Computed properties of Al3InSe4 (Cm)

This crystal was derived from InSe (R3m) by replacing 75% of the In by Al in an ordered pattern.

Method
VASP relaxed the cell in r2SCAN+D3(BJ), with PBE PAW potentials (Al, Se, In_d), a 450 eV cutoff, Gaussian smearing of 0.02 eV. That geometry also served for the hybrid HSE06+D3(BJ) (VASP). A copy was also relaxed with rev-vdW-DF2 (VASP).

Computing times, on virtual CPUs of a shared Intel Xeon server
Method | k-points | One run
r2SCAN+D3(BJ) (VASP) | 7×4×7 | 5.3 min on 1 CPU
rev-vdW-DF2 (VASP) | 7×4×7 | 2.6 min on 2 CPUs
HSE06+D3(BJ) (VASP) | 4×2×4 | 6.5 min on 4 CPUs
One run is the wall time to compute the 8-atom cell from scratch, at fixed geometry with those k-points, plus any analysis of its bands, orbitals and charges, which differs between methods.

Structure
{"space_group": "Cm (No. 8)", "abc_angstrom": [16.704, 3.8, 6.59], "angles": [90, 97.61, 90], "sites": [["Se", "2a", 0.5632, 0, 0.862], ["Se", "2a", 0.0696, 0, 0.3511], ["Se", "2a", 0.7627, 0, 0.2432], ["Se", "2a", 0.2701, 0, 0.765], ["Al", "2a", 0.9922, 0, 0.0005], ["Al", "2a", 0.5078, 0, 0.5025], ["Al", "2a", 0.8351, 0, 0.9508], ["In", "2a", 0.3486, 0, 0.4412]]}

Properties
Property | Method and value
Band gap (eV) | r2SCAN+D3(BJ) gives 1.50, HSE06+D3(BJ) gives 1.86, rev-vdW-DF2 gives 1.12
Formation energy (eV/atom) | r2SCAN+D3(BJ) gives −0.773, rev-vdW-DF2 gives −0.669
Volume per atom (Å³) | r2SCAN+D3(BJ) gives 25.91, rev-vdW-DF2 gives 26.15
Bulk modulus (GPa) | r2SCAN+D3(BJ) gives 29, rev-vdW-DF2 gives 29

In r2SCAN+D3(BJ) the gap is indirect; the valence edge is mainly Se p. RPA@r2SCAN in the program VASP has no result, as it didn't converge within the allowed steps.

Stability
At 0 K, rev-vdW-DF2 finds no imaginary vibration at the zone centre. Its r2SCAN+D3(BJ) energy of mixing from InSe and AlSe in the R3m structure is +4 meV/atom.